Relaxed structures: VNi2

In VNi2, every Ni atom was replaced by Cu, Pt or Au. Each began in the structure of VNi2, and the atoms and the lattice relaxed within its symmetry.

VNi2 (Immm), relaxed in vdW-DF-cx (SIESTA):
{"group": "Immm", "cell": {"a": 2.506, "b": 3.521, "c": 7.522}, "sites": [["Ni", "4i", 0, 0, 0.3321], ["V", "2a", 0, 0, 0]]}

VCu2 (Immm), relaxed in vdW-DF-cx (SIESTA):
{"group": "Immm", "cell": {"a": 2.447, "b": 3.875, "c": 7.54}, "sites": [["Cu", "4i", 0, 0, 0.3321], ["V", "2a", 0, 0, 0]]}

VCu2 (Immm), held on the lattice of VNi2, relaxed in PBEsol (our DFT code):
{"group": "Immm", "cell": {"a": 2.494, "b": 3.523, "c": 7.505}, "sites": [["Cu", "4i", 0, 0, 0.3304], ["V", "2a", 0, 0, 0]]}

VCu2 (Immm), held on the lattice of VNi2, relaxed in r2SCAN (our DFT code):
{"group": "Immm", "cell": {"a": 2.501, "b": 3.535, "c": 7.534}, "sites": [["Cu", "4i", 0, 0, 0.3301], ["V", "2a", 0, 0, 0]]}

VCu2 (Immm), held on the lattice of VNi2, relaxed in HSE06 (our DFT code):
{"group": "Immm", "cell": {"a": 2.473, "b": 3.555, "c": 7.508}, "sites": [["Cu", "4i", 0, 0, 0.3305], ["V", "2a", 0, 0, 0]]}

VCu2 (Immm), held on the lattice of VNi2, relaxed in vdW-DF-cx (SIESTA):
{"group": "Immm", "cell": {"a": 2.506, "b": 3.522, "c": 7.522}, "sites": [["Cu", "4i", 0, 0, 0.3304], ["V", "2a", 0, 0, 0]]}
